Relaxed structures: NbW2S6

Sheets with different numbers of (001) layers were taken from layered NbW2S6, stacked as in the bulk. Indices refer to the conventional cell of the ordered crystal (Cm). On the hexagonal axes of the simpler crystal in which Nb and W aren't told apart, (001) is of the type {0001}. Each sheet stands free in vacuum, and its atoms and in-plane lattice relaxed.

NbW2S6 (Cm), relaxed in r2SCAN+D3(BJ):
{"group": "Cm", "cell": {"a": 16.82, "b": 3.231, "c": 6.338, "beta": 107.24}, "sites": [["Nb", "2a", 0.3349, 0, 0.9982], ["S", "2a", 0.0265, 0.5, 0.7442], ["S", "2a", 0.0831, 0.5, 0.2517], ["S", "2a", 0.1911, 0, 0.7447], ["S", "2a", 0.2477, 0, 0.2513], ["S", "2a", 0.3628, 0.5, 0.7394], ["S", "2a", 0.4204, 0.5, 0.2558], ["W", "2a", 0.0005, 0, 0.998], ["W", "2a", 0.1643, 0.5, 0.9982]]}

NbW2S6 (Cm), relaxed in rVV10:
{"group": "Cm", "cell": {"a": 17.052, "b": 3.276, "c": 6.388, "beta": 107.37}, "sites": [["Nb", "2a", 0.3348, 0, 0.9982], ["S", "2a", 0.0262, 0.5, 0.7421], ["S", "2a", 0.0834, 0.5, 0.2539], ["S", "2a", 0.191, 0, 0.7425], ["S", "2a", 0.2481, 0, 0.2535], ["S", "2a", 0.3623, 0.5, 0.7375], ["S", "2a", 0.4205, 0.5, 0.2577], ["W", "2a", 0.0004, 0, 0.998], ["W", "2a", 0.1645, 0.5, 0.9982]]}

A sheet of NbW2S6 (Cm), 1 layer, relaxed in r2SCAN+D3(BJ):
9
Lattice="8.5799 -0.0001 0 -0.6108 3.1795 0 0 0 16.1715" pbc="T T F"
S 3.639 0.699 6.527
S 0.636 1.77 6.551
S 6.189 2.837 6.554
W 1.838 0.353 8.088
W 7.403 1.422 8.088
Nb 4.274 2.469 8.088
S 3.639 0.699 9.65
S 0.636 1.77 9.625
S 6.189 2.837 9.622

A sheet of NbW2S6 (Cm), 1 layer, relaxed in rVV10:
9
Lattice="8.6853 -0.0004 0 -0.6184 3.219 0 0 0 16.1715" pbc="T T F"
S 3.687 0.708 6.505
S 0.643 1.792 6.527
S 6.262 2.872 6.531
W 1.862 0.358 8.088
W 7.491 1.439 8.088
Nb 4.327 2.5 8.088
S 0.643 1.792 9.649
S 6.262 2.872 9.645
S 3.687 0.708 9.671

A sheet of NbW2S6 (Cm), 2 layers, relaxed in r2SCAN+D3(BJ):
18
Lattice="8.5722 0 0 -0.6102 3.1765 0 0 0 22.2681" pbc="T T F"
S 3.635 0.698 6.539
S 0.634 1.769 6.567
S 6.184 2.835 6.57
W 1.837 0.353 8.107
W 7.397 1.421 8.109
Nb 4.271 2.467 8.107
S 0.636 1.769 9.641
S 6.181 2.834 9.637
S 3.637 0.699 9.663
S 0.068 0.013 12.636
S 5.488 1.054 12.608
S 2.485 2.124 12.632
W 3.687 0.708 14.166
W 0.673 1.776 14.165
Nb 6.121 2.823 14.167
S 0.072 0.014 15.704
S 5.485 1.054 15.732
S 2.485 2.124 15.705

A sheet of NbW2S6 (Cm), 2 layers, relaxed in rVV10:
18
Lattice="8.6835 -0.0002 0 -0.6182 3.2181 0 0 0 22.2681" pbc="T T F"
S 3.686 0.708 6.496
S 0.643 1.792 6.522
S 6.263 2.872 6.526
W 1.863 0.358 8.086
W 7.491 1.439 8.088
Nb 4.328 2.5 8.085
S 0.644 1.792 9.644
S 6.259 2.871 9.64
S 3.689 0.709 9.664
S 0.065 0.012 12.633
S 5.562 1.068 12.606
S 2.515 2.152 12.629
W 3.735 0.718 14.187
W 0.679 1.799 14.186
Nb 6.2 2.859 14.19
S 0.069 0.013 15.748
S 2.515 2.152 15.75
S 5.558 1.068 15.775
